Computed properties of MgPb4TeS3Se (Cm)

MgPb4TeS3Se was modelled from MgPb4S4Se (C2/m; itself made from PbS by substitution) by replacing 25% of the S by Te in an ordered pattern.

Method
Structure relaxed by HSE06 in our DFT code. Relaxed separately: r2SCAN (our DFT code) and the machine-learned potential PET-OMAD-S.

Computing times, on virtual CPUs of a shared Intel Xeon server
Method | k-points | One run
HSE06 (our DFT code) | 3×3×3 | 85 s on 2 CPUs
r2SCAN (our DFT code) | 7×7×7 | 2.9 min on 4 CPUs
TM (VASP) | 7×7×7 | not given
PET-OMAD-S | n/a | under 1 s on 1 CPU
One run is the wall time to compute the 10-atom cell from scratch, at fixed geometry with those k-points, plus any analysis of its bands, orbitals and charges, which differs between methods. Semilocal runs correct the energies, forces and stresses of HSE06 (our DFT code) for a coarse k-mesh, and a single run's time leaves them out.

Spin-orbit coupling is left out of the properties listed below, though the crystal holds Pb and Te. The formation energy's elemental references include the S8 molecule. The HSE06 k-mesh is coarse, which can put its gap about 0.1 eV off.

Properties
Band gap (eV): HSE06 gives 1.16, r2SCAN gives 0.99
Formation energy (eV/atom): HSE06 gives −0.677, r2SCAN gives −0.768, PET-OMAD-S gives −0.625
Volume per atom (Å³): HSE06 gives 27.16, r2SCAN gives 27.23, PET-OMAD-S gives 26.17
Bulk modulus (GPa): PET-OMAD-S gives 46

In HSE06 the gap is indirect. PBEsol in our DFT code disagrees on the band gap, giving 0.58 eV. The hybrid LC-ωPBE+SOC in our DFT code has no result, as its relaxation didn't settle in 14 steps.

Stability
At 0 K, HSE06 finds no imaginary vibration at the zone centre. Its HSE06 energy of mixing from MgPb4S4Se and MgPb4Te4Se in the C2/m structure is +25 meV/atom.

Structure
The crystal is monoclinic (Cm). Its primitive cell in extended XYZ format, in Å:
10
Lattice="0 -4.2032 0 -7.0541 2.1016 0.0149 -1.9048 2.1016 -9.1564" pbc="T T T"
Mg -4.693 2.102 -4.461
Te -2.727 0 -5.458
S -6.167 0 -3.669
S -5.602 2.102 -6.973
S -3.267 -2.102 -2.173
Se -8.898 0 -9.124
Pb -1.338 0 -2.71
Pb -7.525 0 -6.397
Pb -5.101 0 -1.106
Pb -3.958 0 -8.208